Relaxed structures from a DFT study of Si (Fd-3m) with Te on 3.12% of the Si sites (1.5×10²¹ cm⁻³); periodic array of neutral dopants, at the undoped r2SCAN lattice

They can include metastable forms, forms that only their symmetry keeps from distorting, and reference structures, such as a clean host or a free molecule. Many lattices were held, and may come from another functional.

A doped cell (Si31Te), relaxed in r2SCAN on the undoped crystal's lattice:
{"group": "I-43m", "cell": {"a": 10.889}, "sites": [["Si", "6b", 0, 0, 0.5], ["Si", "8c", 0.1406, 0.1406, 0.8594], ["Si", "24g", 0.0022, 0.2531, 0.2531], ["Si", "24g", 0.124, 0.124, 0.3755], ["Te", "2a", 0, 0, 0]]}
